Relaxed structures: Pd5SnSi

In Pd5SnSi, one Si atom in 4 was replaced by Al, Zn or Ge. All runs used one cell of 28 atoms, in which the atoms and the lattice relaxed.

Pd5SnSi (P4/mmm), relaxed in r2SCAN:
{"group": "P4/mmm", "cell": {"a": 3.973, "c": 6.938}, "sites": [["Pd", "1a", 0, 0, 0], ["Pd", "4i", 0, 0.5, 0.2957], ["Si", "1b", 0, 0, 0.5], ["Sn", "1c", 0.5, 0.5, 0]]}

Pd5SnSi (P4/mmm), relaxed in PBEsol:
{"group": "P4/mmm", "cell": {"a": 3.951, "c": 6.891}, "sites": [["Pd", "1a", 0, 0, 0], ["Pd", "4i", 0, 0.5, 0.295], ["Si", "1b", 0, 0, 0.5], ["Sn", "1c", 0.5, 0.5, 0]]}

Pd5SnSi (P4/mmm), relaxed in HSE06:
{"group": "P4/mmm", "cell": {"a": 3.962, "c": 6.944}, "sites": [["Pd", "1a", 0, 0, 0], ["Pd", "4i", 0, 0.5, 0.2965], ["Si", "1b", 0, 0, 0.5], ["Sn", "1c", 0.5, 0.5, 0]]}

Al substituting for Si in Pd5SnSi (P4/mmm), 1 in 4, relaxed in r2SCAN:
{"group": "I4/mmm", "cell": {"a": 7.982, "c": 13.838}, "sites": [["Al", "2a", 0, 0, 0], ["Pd", "4d", 0, 0.5, 0.25], ["Pd", "4e", 0, 0, 0.2486], ["Pd", "16n", 0, 0.2489, 0.3976], ["Pd", "16n", 0, 0.2539, 0.1043], ["Si", "2b", 0, 0, 0.5], ["Si", "4c", 0, 0.5, 0], ["Sn", "8f", 0.25, 0.25, 0.25]]}

Al substituting for Si in Pd5SnSi (P4/mmm), 1 in 4, relaxed in PBEsol:
{"group": "I4/mmm", "cell": {"a": 7.936, "c": 13.75}, "sites": [["Al", "2a", 0, 0, 0], ["Pd", "4d", 0, 0.5, 0.25], ["Pd", "4e", 0, 0, 0.2488], ["Pd", "16n", 0, 0.2489, 0.3973], ["Pd", "16n", 0, 0.2539, 0.1047], ["Si", "2b", 0, 0, 0.5], ["Si", "4c", 0, 0.5, 0], ["Sn", "8f", 0.25, 0.25, 0.25]]}

Al substituting for Si in Pd5SnSi (P4/mmm), 1 in 4, relaxed in HSE06:
{"group": "I4/mmm", "cell": {"a": 7.963, "c": 13.851}, "sites": [["Al", "2a", 0, 0, 0], ["Pd", "4d", 0, 0.5, 0.25], ["Pd", "4e", 0, 0, 0.2488], ["Pd", "16n", 0, 0.2488, 0.398], ["Pd", "16n", 0, 0.2541, 0.104], ["Si", "2b", 0, 0, 0.5], ["Si", "4c", 0, 0.5, 0], ["Sn", "8f", 0.25, 0.25, 0.25]]}

Zn substituting for Si in Pd5SnSi (P4/mmm), 1 in 4, relaxed in r2SCAN:
{"group": "I4/mmm", "cell": {"a": 7.994, "c": 13.809}, "sites": [["Pd", "4d", 0, 0.5, 0.25], ["Pd", "4e", 0, 0, 0.2486], ["Pd", "16n", 0, 0.2485, 0.3976], ["Pd", "16n", 0, 0.2556, 0.1056], ["Si", "2b", 0, 0, 0.5], ["Si", "4c", 0, 0.5, 0], ["Sn", "8f", 0.25, 0.25, 0.25], ["Zn", "2a", 0, 0, 0]]}

Zn substituting for Si in Pd5SnSi (P4/mmm), 1 in 4, relaxed in PBEsol:
{"group": "I4/mmm", "cell": {"a": 7.948, "c": 13.711}, "sites": [["Pd", "4d", 0, 0.5, 0.25], ["Pd", "4e", 0, 0, 0.2488], ["Pd", "16n", 0, 0.2486, 0.3972], ["Pd", "16n", 0, 0.2553, 0.1059], ["Si", "2b", 0, 0, 0.5], ["Si", "4c", 0, 0.5, 0], ["Sn", "8f", 0.25, 0.25, 0.25], ["Zn", "2a", 0, 0, 0]]}

Zn substituting for Si in Pd5SnSi (P4/mmm), 1 in 4, relaxed in HSE06:
{"group": "I4/mmm", "cell": {"a": 7.977, "c": 13.837}, "sites": [["Pd", "4d", 0, 0.5, 0.25], ["Pd", "4e", 0, 0, 0.2487], ["Pd", "16n", 0, 0.2483, 0.398], ["Pd", "16n", 0, 0.2566, 0.1057], ["Si", "2b", 0, 0, 0.5], ["Si", "4c", 0, 0.5, 0], ["Sn", "8f", 0.25, 0.25, 0.25], ["Zn", "2a", 0, 0, 0]]}

Ge substituting for Si in Pd5SnSi (P4/mmm), 1 in 4, relaxed in r2SCAN:
{"group": "I4/mmm", "cell": {"a": 7.97, "c": 13.896}, "sites": [["Ge", "2a", 0, 0, 0], ["Pd", "4d", 0, 0.5, 0.25], ["Pd", "4e", 0, 0, 0.2501], ["Pd", "16n", 0, 0.2494, 0.3979], ["Pd", "16n", 0, 0.2535, 0.1042], ["Si", "2b", 0, 0, 0.5], ["Si", "4c", 0, 0.5, 0], ["Sn", "8f", 0.25, 0.25, 0.25]]}

Ge substituting for Si in Pd5SnSi (P4/mmm), 1 in 4, relaxed in PBEsol:
{"group": "I4/mmm", "cell": {"a": 7.923, "c": 13.802}, "sites": [["Ge", "2a", 0, 0, 0], ["Pd", "4d", 0, 0.5, 0.25], ["Pd", "4e", 0, 0, 0.2501], ["Pd", "16n", 0, 0.2494, 0.3976], ["Pd", "16n", 0, 0.2533, 0.1044], ["Si", "2b", 0, 0, 0.5], ["Si", "4c", 0, 0.5, 0], ["Sn", "8f", 0.25, 0.25, 0.25]]}

Ge substituting for Si in Pd5SnSi (P4/mmm), 1 in 4, relaxed in HSE06:
{"group": "I4/mmm", "cell": {"a": 7.949, "c": 13.905}, "sites": [["Ge", "2a", 0, 0, 0], ["Pd", "4d", 0, 0.5, 0.25], ["Pd", "4e", 0, 0, 0.25], ["Pd", "16n", 0, 0.2493, 0.3983], ["Pd", "16n", 0, 0.2535, 0.1037], ["Si", "2b", 0, 0, 0.5], ["Si", "4c", 0, 0.5, 0], ["Sn", "8f", 0.25, 0.25, 0.25]]}
